Relaxed structures: GeSiO4

In GeSiO4, one Ge atom in 4 was replaced by Al, Ga or Bi. All runs used one cell of 24 atoms, in which the atoms and the lattice relaxed.

Al substituting for Ge in GeSiO4 (P21212), 1 in 4, spin-polarized, relaxed in PBE (VASP):
24
Lattice="4.2036 4.6762 0 4.2136 -4.6852 0 4.2086 -0.0045 -5.2701" pbc="T T T"
Al 6.313 -0.007 -4.772
Ge 10.522 -0.011 -4.74
O 7.28 -3.104 -4.501
O 5.385 -1.583 -4.508
O 9.56 -1.594 -4.501
O 7.241 1.57 -4.508
O 7.328 -0.818 -3.287
O 5.298 0.804 -3.287
O 9.519 0.82 -3.295
O 7.311 3.842 -3.295
Si 6.322 -2.312 -3.143
Si 6.303 2.298 -3.143
Si 4.205 -0.003 -2.143
Si 8.421 -0.01 -2.143
O 5.229 -1.515 -1.987
O 3.199 1.518 -1.973
O 7.397 1.502 -1.987
O 5.213 3.153 -1.973
O 5.148 -3.932 -0.775
O 3.274 -0.757 -0.775
O 7.463 -0.768 -0.754
O 5.162 0.755 -0.754
Ge 4.211 -2.345 -0.54
Ge 4.206 2.336 -0.456

Ga substituting for Ge in GeSiO4 (P21212), 1 in 4, spin-polarized, relaxed in PBE (VASP):
24
Lattice="4.2221 4.6989 0 4.2346 -4.7103 0 4.2284 -0.0057 -5.3072" pbc="T T T"
Ga 6.343 -0.009 -4.844
Ge 10.571 -0.014 -4.778
O 7.313 -3.12 -4.533
O 5.391 -1.639 -4.52
O 9.607 -1.607 -4.533
O 7.294 1.622 -4.52
O 7.38 -0.857 -3.277
O 5.305 0.84 -3.277
O 9.564 0.808 -3.319
O 7.343 3.873 -3.319
Si 6.355 -2.343 -3.15
Si 6.33 2.326 -3.15
Si 4.235 -0.005 -2.157
Si 8.45 -0.012 -2.157
O 5.262 -1.525 -2.011
O 3.21 1.512 -1.974
O 7.423 1.508 -2.011
O 5.24 3.181 -1.974
O 5.146 -3.922 -0.825
O 3.317 -0.794 -0.825
O 7.504 -0.772 -0.751
O 5.181 0.755 -0.751
Ge 4.231 -2.358 -0.551
Ge 4.225 2.347 -0.479

Bi substituting for Ge in GeSiO4 (P21212), 1 in 4, spin-polarized, relaxed in PBE (VASP):
24
Lattice="4.2798 4.7502 0 4.4081 -4.8662 0 4.344 -0.058 -5.3798" pbc="T T T"
Bi 6.516 -0.087 -4.95
Ge 10.86 -0.145 -4.864
O 7.529 -3.28 -4.603
O 9.911 -1.76 -4.603
O 5.485 -1.889 -4.525
O 7.546 1.715 -4.525
O 9.819 0.658 -3.356
O 7.493 3.918 -3.356
O 7.62 -1.057 -3.264
O 5.411 0.883 -3.264
Si 6.538 -2.567 -3.146
Si 6.494 2.393 -3.146
Si 4.41 -0.067 -2.203
Si 8.621 -0.107 -2.203
O 5.459 -1.631 -2.06
O 7.573 1.457 -2.06
O 3.265 1.462 -1.952
O 5.359 3.23 -1.952
O 5.241 -3.977 -0.954
O 3.511 -0.947 -0.954
O 7.756 -0.871 -0.749
O 5.276 0.697 -0.749
Ge 4.376 -2.462 -0.569
Ge 4.312 2.346 -0.552
